Relaxed structures: Cu2SiSe4

One point defect at a time was put into Cu2SiSe4: Cu-on-Si antisite; Cu vacancy. The perfect cell has 35 atoms. Its lattice was held, and the atoms relaxed.

Cu2SiSe4 (I-42m), relaxed in r2SCAN+D4:
{"group": "I-42m", "cell": {"a": 5.367, "c": 10.492}, "sites": [["Cu", "4d", 0, 0.5, 0.25], ["Se", "8i", 0.245, 0.245, 0.6162], ["Si", "2a", 0, 0, 0]]}

A neutral Cu-on-Si antisite in Cu2SiSe4 (I-42m), 35-atom cell, relaxed in r2SCAN:
{"group": "I-4", "cell": {"a": 12.156, "c": 10.463}, "sites": [["Cu", "2a", 0, 0, 0], ["Cu", "2b", 0, 0, 0.5], ["Cu", "2d", 0, 0.5, 0.75], ["Cu", "8g", 0.0946, 0.2989, 0.5001], ["Cu", "8g", 0.104, 0.2976, 0.0031], ["Se", "8g", 0.0457, 0.1517, 0.8661], ["Se", "8g", 0.0497, 0.1494, 0.3668], ["Se", "8g", 0.0501, 0.6507, 0.1307], ["Se", "8g", 0.0536, 0.6494, 0.6262], ["Se", "8g", 0.2463, 0.2532, 0.6346], ["Si", "8g", 0.1012, 0.8017, 0.2477]]}

A neutral Cu-on-Si antisite in Cu2SiSe4 (I-42m), 35-atom cell, relaxed in PBEsol:
{"group": "I-4", "cell": {"a": 11.868, "c": 10.475}, "sites": [["Cu", "2a", 0, 0, 0], ["Cu", "2b", 0, 0, 0.5], ["Cu", "2c", 0, 0.5, 0.25], ["Cu", "8g", 0.0929, 0.2981, 0.0006], ["Cu", "8g", 0.1052, 0.2982, 0.5028], ["Se", "8g", 0.0409, 0.1539, 0.365], ["Se", "8g", 0.0482, 0.6447, 0.6315], ["Se", "8g", 0.0564, 0.6565, 0.1334], ["Se", "8g", 0.0565, 0.1468, 0.8633], ["Se", "8g", 0.242, 0.7468, 0.3633], ["Si", "8g", 0.1002, 0.8014, 0.7472]]}

A neutral Cu-on-Si antisite in Cu2SiSe4 (I-42m), 35-atom cell, relaxed in r2SCAN+D4:
{"group": "I-4", "cell": {"a": 12.002, "c": 10.492}, "sites": [["Cu", "2a", 0, 0, 0], ["Cu", "2c", 0, 0.5, 0.25], ["Cu", "2d", 0, 0.5, 0.75], ["Cu", "8g", 0.094, 0.7986, 0.7504], ["Cu", "8g", 0.1045, 0.7978, 0.2531], ["Se", "8g", 0.0439, 0.6526, 0.1153], ["Se", "8g", 0.0495, 0.1485, 0.3815], ["Se", "8g", 0.052, 0.6485, 0.6151], ["Se", "8g", 0.0549, 0.1524, 0.8791], ["Se", "8g", 0.2448, 0.2465, 0.114], ["Si", "8g", 0.101, 0.3016, 0.4975]]}

A neutral Cu vacancy in Cu2SiSe4 (I-42m), 35-atom cell, relaxed in r2SCAN:
{"group": "I-4", "cell": {"a": 12.156, "c": 10.463}, "sites": [["Cu", "2b", 0, 0, 0.5], ["Cu", "8g", 0.0988, 0.2958, 0.9973], ["Cu", "8g", 0.1002, 0.3001, 0.5002], ["Se", "8g", 0.0471, 0.145, 0.8718], ["Se", "8g", 0.0498, 0.6509, 0.1322], ["Se", "8g", 0.0502, 0.6476, 0.631], ["Se", "8g", 0.0509, 0.1498, 0.3677], ["Se", "8g", 0.2496, 0.7502, 0.3675], ["Si", "2c", 0, 0.5, 0.25], ["Si", "8g", 0.0965, 0.7989, 0.7519]]}

A neutral Cu vacancy in Cu2SiSe4 (I-42m), 35-atom cell, relaxed in PBEsol:
{"group": "I-4", "cell": {"a": 11.868, "c": 10.475}, "sites": [["Cu", "2b", 0, 0, 0.5], ["Cu", "8g", 0.0996, 0.2955, 0.9973], ["Cu", "8g", 0.0998, 0.2996, 0.5009], ["Se", "8g", 0.0446, 0.152, 0.3652], ["Se", "8g", 0.0486, 0.1396, 0.875], ["Se", "8g", 0.049, 0.6432, 0.6344], ["Se", "8g", 0.0517, 0.6562, 0.1334], ["Se", "8g", 0.2425, 0.7523, 0.3645], ["Si", "2c", 0, 0.5, 0.25], ["Si", "8g", 0.0975, 0.8, 0.7531]]}

A neutral Cu vacancy in Cu2SiSe4 (I-42m), 35-atom cell, relaxed in r2SCAN+D4:
{"group": "I-4", "cell": {"a": 12.002, "c": 10.492}, "sites": [["Cu", "2b", 0, 0, 0.5], ["Cu", "8g", 0.0991, 0.2955, 0.9973], ["Cu", "8g", 0.1, 0.3001, 0.5005], ["Se", "8g", 0.0479, 0.1429, 0.8721], ["Se", "8g", 0.0486, 0.1507, 0.3664], ["Se", "8g", 0.0499, 0.6459, 0.6327], ["Se", "8g", 0.0504, 0.6529, 0.1331], ["Se", "8g", 0.2469, 0.7511, 0.3658], ["Si", "2c", 0, 0.5, 0.25], ["Si", "8g", 0.0969, 0.7994, 0.7523]]}
